Relaxed structures: Si3N4

A uniaxial stress strained Si3N4 along [0001]. Positive strain is tensile. The atoms and the rest of the lattice relaxed, so that the only stress is the imposed one.

Si3N4 (P63/m), -0.8% uniaxial strain along [0001], relaxed in PBEsol (VASP):
{"group": "P6_3/m", "cell": {"a": 7.639, "c": 2.887}, "sites": [["N", "2d", "1/3", "2/3", 0.75], ["N", "6h", 0.0288, 0.3299, 0.25], ["Si", "6h", 0.174, 0.4068, 0.75]]}

Si3N4 (P63/m), -0.8% uniaxial strain along [0001], relaxed in r2SCAN+rVV10 (VASP):
{"group": "P6_3/m", "cell": {"a": 7.608, "c": 2.881}, "sites": [["N", "2d", "1/3", "2/3", 0.75], ["N", "6h", 0.0301, 0.3302, 0.25], ["Si", "6h", 0.1751, 0.4064, 0.75]]}

Si3N4 (P63/m), -1.6% uniaxial strain along [0001], relaxed in PBEsol (VASP):
{"group": "P6_3/m", "cell": {"a": 7.65, "c": 2.864}, "sites": [["N", "2d", "1/3", "2/3", 0.75], ["N", "6h", 0.028, 0.3299, 0.25], ["Si", "6h", 0.1742, 0.4072, 0.75]]}

Si3N4 (P63/m), -1.6% uniaxial strain along [0001], relaxed in r2SCAN+rVV10 (VASP):
{"group": "P6_3/m", "cell": {"a": 7.619, "c": 2.857}, "sites": [["N", "2d", "1/3", "2/3", 0.75], ["N", "6h", 0.0293, 0.3302, 0.25], ["Si", "6h", 0.1752, 0.4068, 0.75]]}

Si3N4 (P63/m), -2.4% uniaxial strain along [0001], relaxed in PBEsol (VASP):
{"group": "P6_3/m", "cell": {"a": 7.661, "c": 2.841}, "sites": [["N", "2d", "1/3", "2/3", 0.75], ["N", "6h", 0.0272, 0.3299, 0.25], ["Si", "6h", 0.1743, 0.4076, 0.75]]}

Si3N4 (P63/m), -2.4% uniaxial strain along [0001], relaxed in r2SCAN+rVV10 (VASP):
{"group": "P6_3/m", "cell": {"a": 7.629, "c": 2.834}, "sites": [["N", "2d", "1/3", "2/3", 0.75], ["N", "6h", 0.0285, 0.3302, 0.25], ["Si", "6h", 0.1753, 0.4072, 0.75]]}

Si3N4 (P63/m), -2.4% uniaxial strain along [0001], other dimensions held, relaxed in PBEsol (VASP):
{"group": "P6_3/m", "cell": {"a": 7.626, "c": 2.841}, "sites": [["N", "2d", "1/3", "2/3", 0.75], ["N", "6h", 0.0268, 0.3297, 0.25], ["Si", "6h", 0.1736, 0.4075, 0.75]]}

Si3N4 (P63/m), -2.4% uniaxial strain along [0001], other dimensions held, relaxed in r2SCAN+rVV10 (VASP):
{"group": "P6_3/m", "cell": {"a": 7.599, "c": 2.834}, "sites": [["N", "2d", "1/3", "2/3", 0.75], ["N", "6h", 0.0283, 0.3301, 0.25], ["Si", "6h", 0.1748, 0.4071, 0.75]]}
